Relaxed structures: CsAlSe3

Biaxial strain was applied to CsAlSe3 in the (001) plane. Positive strain is tensile. Indices refer to the conventional cell of the ordered crystal (Cc). The atoms and the rest of the lattice relaxed, so that the only stress is the imposed one.

CsAlSe3 (Cc), relaxed in BEEF-vdW (VASP):
{"group": "Cc", "cell": {"a": 8.28, "b": 13.641, "c": 6.855, "beta": 111.26}, "sites": [["Al", "4a", 0.46, 0.0198, 0.8961], ["Cs", "4a", 0.0065, 0.1665, 0.0058], ["Se", "4a", 0.0687, 0.3325, 0.5977], ["Se", "4a", 0.2173, 0.426, 0.9135], ["Se", "4a", 0.2867, 0.0708, 0.5478]]}

CsAlSe3 (Cc), relaxed in B3LYP (our DFT code):
{"group": "Cc", "cell": {"a": 8.867, "b": 13.457, "c": 6.999, "beta": 114.89}, "sites": [["Al", "4a", 0.4628, 0.022, 0.895], ["Cs", "4a", 0.4897, 0.336, 0.4953], ["Se", "4a", 0.0812, 0.3318, 0.6071], ["Se", "4a", 0.2072, 0.4263, 0.9275], ["Se", "4a", 0.2982, 0.066, 0.536]]}

CsAlSe3 (Cc), relaxed in AM05 (SIESTA):
{"group": "Cc", "cell": {"a": 8.083, "b": 13.374, "c": 6.768, "beta": 111.2}, "sites": [["Al", "4a", 0.0409, 0.4801, 0.6031], ["Cs", "4a", 0.4949, 0.335, 0.4996], ["Se", "4a", 0.2183, 0.426, 0.9532], ["Se", "4a", 0.2758, 0.0727, 0.5832], ["Se", "4a", 0.431, 0.1704, 0.9]]}

CsAlSe3 (Cc), -0.8% biaxial strain in the (001) plane, relaxed in HSE06 (our DFT code) (doubtful: two programs disagree under PBEsol):
{"group": "Cc", "cell": {"a": 8.296, "b": 13.236, "c": 6.805, "beta": 112.01}, "sites": [["Al", "4a", 0.4601, 0.021, 0.8948], ["Cs", "4a", 0.0041, 0.1658, 0.0061], ["Se", "4a", 0.0714, 0.3301, 0.6027], ["Se", "4a", 0.215, 0.4263, 0.9139], ["Se", "4a", 0.2886, 0.0714, 0.5434]]}

CsAlSe3 (Cc), -0.8% biaxial strain in the (001) plane, relaxed in PBEsol (our DFT code) (doubtful: two programs disagree under PBEsol):
{"group": "Cc", "cell": {"a": 7.835, "b": 13.009, "c": 6.665, "beta": 110.93}, "sites": [["Al", "4a", 0.0409, 0.4795, 0.6051], ["Cs", "4a", 0.4934, 0.3338, 0.4942], ["Se", "4a", 0.2219, 0.4227, 0.9558], ["Se", "4a", 0.2705, 0.0746, 0.586], ["Se", "4a", 0.4342, 0.1737, 0.8981]]}

CsAlSe3 (Cc), -0.8% biaxial strain in the (001) plane, relaxed in r2SCAN (our DFT code) (doubtful: two programs disagree under PBEsol):
{"group": "Cc", "cell": {"a": 8.01, "b": 13.234, "c": 6.747, "beta": 110.64}, "sites": [["Al", "4a", 0.0408, 0.4794, 0.6053], ["Cs", "4a", 0.492, 0.3339, 0.491], ["Se", "4a", 0.2157, 0.4261, 0.9519], ["Se", "4a", 0.2784, 0.0749, 0.59], ["Se", "4a", 0.434, 0.1706, 0.9009]]}

CsAlSe3 (Cc), -0.8% biaxial strain in the (001) plane, relaxed in BEEF-vdW (VASP):
{"group": "Cc", "cell": {"a": 8.223, "b": 13.535, "c": 6.853, "beta": 110.69}, "sites": [["Al", "4a", 0.4598, 0.0199, 0.8957], ["Cs", "4a", 0.0078, 0.1666, 0.0088], ["Se", "4a", 0.0674, 0.3314, 0.5964], ["Se", "4a", 0.2178, 0.4254, 0.9102], ["Se", "4a", 0.2863, 0.0715, 0.5498]]}

CsAlSe3 (Cc), -0.8% biaxial strain in the (001) plane, relaxed in B3LYP (our DFT code):
{"group": "Cc", "cell": {"a": 8.785, "b": 13.356, "c": 7.005, "beta": 114.42}, "sites": [["Al", "4a", 0.4622, 0.0218, 0.8955], ["Cs", "4a", 0.4916, 0.3362, 0.4959], ["Se", "4a", 0.081, 0.3308, 0.6056], ["Se", "4a", 0.2075, 0.4252, 0.9253], ["Se", "4a", 0.2967, 0.0663, 0.5386]]}

CsAlSe3 (Cc), -0.8% biaxial strain in the (001) plane, relaxed in AM05 (SIESTA):
{"group": "Cc", "cell": {"a": 8.024, "b": 13.266, "c": 6.765, "beta": 110.58}, "sites": [["Al", "4a", 0.0412, 0.4801, 0.6041], ["Cs", "4a", 0.492, 0.3337, 0.4939], ["Se", "4a", 0.2191, 0.4253, 0.9518], ["Se", "4a", 0.2754, 0.0736, 0.5872], ["Se", "4a", 0.4332, 0.1717, 0.9021]]}

CsAlSe3 (Cc), +0.8% biaxial strain in the (001) plane, relaxed in HSE06 (our DFT code) (doubtful: two programs disagree under PBEsol):
{"group": "Cc", "cell": {"a": 8.43, "b": 13.449, "c": 6.809, "beta": 113.53}, "sites": [["Al", "4a", 0.039, 0.4789, 0.6045], ["Cs", "4a", 0.0023, 0.1648, 0.0022], ["Se", "4a", 0.2098, 0.4301, 0.9621], ["Se", "4a", 0.2849, 0.0718, 0.5775], ["Se", "4a", 0.425, 0.1675, 0.8928]]}

CsAlSe3 (Cc), +0.8% biaxial strain in the (001) plane, relaxed in PBEsol (our DFT code) (doubtful: two programs disagree under PBEsol):
{"group": "Cc", "cell": {"a": 7.961, "b": 13.219, "c": 6.654, "beta": 111.66}, "sites": [["Al", "4a", 0.0408, 0.4795, 0.6048], ["Cs", "4a", 0.4954, 0.3346, 0.4977], ["Se", "4a", 0.2202, 0.4239, 0.9589], ["Se", "4a", 0.2726, 0.073, 0.5815], ["Se", "4a", 0.4319, 0.1712, 0.8963]]}

CsAlSe3 (Cc), +0.8% biaxial strain in the (001) plane, relaxed in r2SCAN (our DFT code) (doubtful: two programs disagree under PBEsol):
{"group": "Cc", "cell": {"a": 8.139, "b": 13.448, "c": 6.749, "beta": 111.84}, "sites": [["Al", "4a", 0.0404, 0.4794, 0.6048], ["Cs", "4a", 0.4946, 0.3344, 0.496], ["Se", "4a", 0.2148, 0.4278, 0.9565], ["Se", "4a", 0.28, 0.0735, 0.5833], ["Se", "4a", 0.4311, 0.1683, 0.8985]]}

CsAlSe3 (Cc), +0.8% biaxial strain in the (001) plane, relaxed in BEEF-vdW (VASP):
{"group": "Cc", "cell": {"a": 8.356, "b": 13.753, "c": 6.86, "beta": 112.14}, "sites": [["Al", "4a", 0.0398, 0.4801, 0.6039], ["Cs", "4a", 0.4956, 0.3337, 0.4971], ["Se", "4a", 0.2128, 0.4302, 0.9557], ["Se", "4a", 0.2831, 0.0731, 0.582], ["Se", "4a", 0.4297, 0.1663, 0.9003]]}

CsAlSe3 (Cc), +0.8% biaxial strain in the (001) plane, relaxed in B3LYP (our DFT code):
{"group": "Cc", "cell": {"a": 8.927, "b": 13.571, "c": 6.994, "beta": 115.15}, "sites": [["Al", "4a", 0.0369, 0.4781, 0.6051], ["Cs", "4a", 0.0111, 0.1636, 0.0052], ["Se", "4a", 0.2006, 0.4343, 0.9654], ["Se", "4a", 0.2933, 0.0727, 0.5713], ["Se", "4a", 0.4189, 0.1669, 0.8921]]}

CsAlSe3 (Cc), +0.8% biaxial strain in the (001) plane, relaxed in AM05 (SIESTA):
{"group": "Cc", "cell": {"a": 8.153, "b": 13.48, "c": 6.771, "beta": 112.05}, "sites": [["Al", "4a", 0.0407, 0.4798, 0.603], ["Cs", "4a", 0.4974, 0.3355, 0.5029], ["Se", "4a", 0.2178, 0.4269, 0.9568], ["Se", "4a", 0.276, 0.0715, 0.5787], ["Se", "4a", 0.4291, 0.1693, 0.8976]]}

CsAlSe3 (Cc), +1.6% biaxial strain in the (001) plane, relaxed in HSE06 (our DFT code) (doubtful: two programs disagree under PBEsol):
{"group": "Cc", "cell": {"a": 8.497, "b": 13.556, "c": 6.806, "beta": 113.87}, "sites": [["Al", "4a", 0.0386, 0.4789, 0.6044], ["Cs", "4a", 0.0035, 0.1641, 0.0037], ["Se", "4a", 0.2086, 0.4306, 0.9637], ["Se", "4a", 0.2856, 0.0709, 0.5755], ["Se", "4a", 0.4245, 0.1663, 0.8917]]}

CsAlSe3 (Cc), +1.6% biaxial strain in the (001) plane, relaxed in PBEsol (our DFT code) (doubtful: two programs disagree under PBEsol):
{"group": "Cc", "cell": {"a": 8.024, "b": 13.323, "c": 6.652, "beta": 112.13}, "sites": [["Al", "4a", 0.0406, 0.4794, 0.6045], ["Cs", "4a", 0.4969, 0.3354, 0.5003], ["Se", "4a", 0.2193, 0.4245, 0.9608], ["Se", "4a", 0.2735, 0.072, 0.5787], ["Se", "4a", 0.4306, 0.1701, 0.8948]]}

CsAlSe3 (Cc), +1.6% biaxial strain in the (001) plane, relaxed in r2SCAN (our DFT code) (doubtful: two programs disagree under PBEsol):
{"group": "Cc", "cell": {"a": 8.204, "b": 13.555, "c": 6.75, "beta": 112.39}, "sites": [["Al", "4a", 0.0402, 0.4795, 0.6047], ["Cs", "4a", 0.496, 0.3349, 0.4983], ["Se", "4a", 0.2141, 0.4285, 0.9587], ["Se", "4a", 0.2807, 0.0727, 0.5803], ["Se", "4a", 0.4299, 0.1672, 0.8972]]}

CsAlSe3 (Cc), +1.6% biaxial strain in the (001) plane, relaxed in BEEF-vdW (VASP):
{"group": "Cc", "cell": {"a": 8.422, "b": 13.863, "c": 6.861, "beta": 112.68}, "sites": [["Al", "4a", 0.4605, 0.0199, 0.896], ["Cs", "4a", 0.0031, 0.166, 0.0011], ["Se", "4a", 0.0713, 0.3349, 0.601], ["Se", "4a", 0.2162, 0.4277, 0.9208], ["Se", "4a", 0.288, 0.0691, 0.5419]]}

CsAlSe3 (Cc), +1.6% biaxial strain in the (001) plane, relaxed in B3LYP (our DFT code):
{"group": "Cc", "cell": {"a": 8.998, "b": 13.679, "c": 6.989, "beta": 115.5}, "sites": [["Al", "4a", 0.0364, 0.4782, 0.6055], ["Cs", "4a", 0.0125, 0.1636, 0.0054], ["Se", "4a", 0.1993, 0.4346, 0.9674], ["Se", "4a", 0.2938, 0.0719, 0.5696], ["Se", "4a", 0.4189, 0.1657, 0.8912]]}

CsAlSe3 (Cc), +1.6% biaxial strain in the (001) plane, relaxed in AM05 (SIESTA):
{"group": "Cc", "cell": {"a": 8.218, "b": 13.587, "c": 6.771, "beta": 112.51}, "sites": [["Al", "4a", 0.4596, 0.0202, 0.8973], ["Cs", "4a", 0.0012, 0.1635, 0.9947], ["Se", "4a", 0.0721, 0.3319, 0.6038], ["Se", "4a", 0.2231, 0.4296, 0.9238], ["Se", "4a", 0.2831, 0.0724, 0.5413]]}

CsAlSe3 (Cc), +1.6% biaxial strain in the (001) plane, other dimensions held, relaxed in HSE06 (our DFT code) (doubtful: two programs disagree under PBEsol):
{"group": "Cc", "cell": {"a": 8.497, "b": 13.556, "c": 6.827, "beta": 113.37}, "sites": [["Al", "4a", 0.0387, 0.4791, 0.6038], ["Cs", "4a", 0.0025, 0.1629, 0.0037], ["Se", "4a", 0.208, 0.4309, 0.9604], ["Se", "4a", 0.2869, 0.0713, 0.5783], ["Se", "4a", 0.4248, 0.1661, 0.8929]]}

CsAlSe3 (Cc), +1.6% biaxial strain in the (001) plane, other dimensions held, relaxed in PBEsol (our DFT code) (doubtful: two programs disagree under PBEsol):
{"group": "Cc", "cell": {"a": 8.024, "b": 13.323, "c": 6.674, "beta": 111.52}, "sites": [["Al", "4a", 0.4594, 0.0205, 0.8955], ["Cs", "4a", 0.0043, 0.1652, 0.0017], ["Se", "4a", 0.0687, 0.3301, 0.6039], ["Se", "4a", 0.2253, 0.4277, 0.9176], ["Se", "4a", 0.2814, 0.0752, 0.5422]]}

CsAlSe3 (Cc), +1.6% biaxial strain in the (001) plane, other dimensions held, relaxed in r2SCAN (our DFT code) (doubtful: two programs disagree under PBEsol):
{"group": "Cc", "cell": {"a": 8.204, "b": 13.555, "c": 6.756, "beta": 111.25}, "sites": [["Al", "4a", 0.4598, 0.0204, 0.8955], ["Cs", "4a", 0.0058, 0.1649, 0.0046], ["Se", "4a", 0.0687, 0.333, 0.6005], ["Se", "4a", 0.2174, 0.4269, 0.9141], ["Se", "4a", 0.2873, 0.0716, 0.5462]]}

CsAlSe3 (Cc), +1.6% biaxial strain in the (001) plane, other dimensions held, relaxed in BEEF-vdW (VASP):
{"group": "Cc", "cell": {"a": 8.422, "b": 13.863, "c": 6.875, "beta": 111.82}, "sites": [["Al", "4a", 0.4605, 0.0197, 0.8965], ["Cs", "4a", 0.0047, 0.1654, 0.0028], ["Se", "4a", 0.0703, 0.335, 0.599], ["Se", "4a", 0.2145, 0.4271, 0.9163], ["Se", "4a", 0.2891, 0.0691, 0.5463]]}

CsAlSe3 (Cc), +1.6% biaxial strain in the (001) plane, other dimensions held, relaxed in B3LYP (our DFT code):
{"group": "Cc", "cell": {"a": 8.998, "b": 13.679, "c": 7.017, "beta": 115.12}, "sites": [["Al", "4a", 0.4635, 0.0215, 0.8953], ["Cs", "4a", 0.4882, 0.3374, 0.4935], ["Se", "4a", 0.0811, 0.3346, 0.6079], ["Se", "4a", 0.2051, 0.4277, 0.9283], ["Se", "4a", 0.3012, 0.0649, 0.5359]]}

CsAlSe3 (Cc), +1.6% biaxial strain in the (001) plane, other dimensions held, relaxed in AM05 (SIESTA):
{"group": "Cc", "cell": {"a": 8.218, "b": 13.587, "c": 6.783, "beta": 111.61}, "sites": [["Al", "4a", 0.0404, 0.4799, 0.6022], ["Cs", "4a", 0.4977, 0.3369, 0.5045], ["Se", "4a", 0.2157, 0.4277, 0.954], ["Se", "4a", 0.2786, 0.071, 0.5804], ["Se", "4a", 0.4286, 0.1679, 0.898]]}
